Relaxed structures: Ni2GeSi

Films of Ni2GeSi with (010) faces were cut to different thicknesses. Each has the bulk's composition, and bare surfaces. Indices refer to the conventional cell of the ordered crystal (Pmn21). The in-plane lattice was held at the bulk's, and all atoms relaxed.

The (010) surface of Ni2GeSi (Pmn21), 5.3 Å film, relaxed in PBE (VASP):
8
Lattice="5.7412 0 0 0 3.3912 0 0 0 17.647" pbc="T T F"
Ge 2.379 1.696 6.527
Ni 4.681 1.696 7.54
Ni 1.033 0 7.646
Si 3.39 0 8.39
Si 0.519 1.696 9.257
Ni 3.903 1.696 10.001
Ni 1.81 0 10.108
Ge 5.25 0 11.12

The (010) surface of Ni2GeSi (Pmn21), 10.7 Å film, relaxed in PBE (VASP):
16
Lattice="5.7412 0 0 0 3.3912 0 0 0 22.979" pbc="T T F"
Ge 2.379 1.696 6.544
Ni 1.018 0 7.632
Ni 4.626 1.696 7.561
Si 3.363 0 8.385
Si 0.501 1.696 9.166
Ni 1.837 0 10.136
Ni 3.947 1.696 10.051
Ge 5.293 0 11.113
Ge 2.423 1.696 11.867
Ni 4.708 1.696 12.844
Ni 1.076 0 12.928
Si 3.372 0 13.813
Si 0.492 1.696 14.594
Ni 3.889 1.696 15.347
Ni 1.756 0 15.418
Ge 5.249 0 16.435

The (010) surface of Ni2GeSi (Pmn21), 16.0 Å film, relaxed in PBE (VASP):
24
Lattice="5.7412 0 0 0 3.3912 0 0 0 28.311" pbc="T T F"
Ge 2.369 1.696 6.538
Ni 1.007 0 7.62
Ni 4.614 1.696 7.559
Si 3.356 0 8.379
Si 0.5 1.696 9.143
Ni 1.828 0 10.119
Ni 3.953 1.696 10.064
Ge 5.295 0 11.121
Ge 2.399 1.696 11.833
Ni 4.674 1.696 12.849
Ni 1.086 0 12.943
Si 3.366 0 13.795
Si 0.495 1.696 14.516
Ni 3.957 1.696 15.368
Ni 1.803 0 15.462
Ge 5.27 0 16.478
Ge 2.424 1.696 17.19
Ni 1.083 0 18.247
Ni 4.699 1.696 18.192
Si 3.37 0 19.168
Si 0.486 1.696 19.932
Ni 3.878 1.696 20.691
Ni 1.743 0 20.752
Ge 5.24 0 21.773
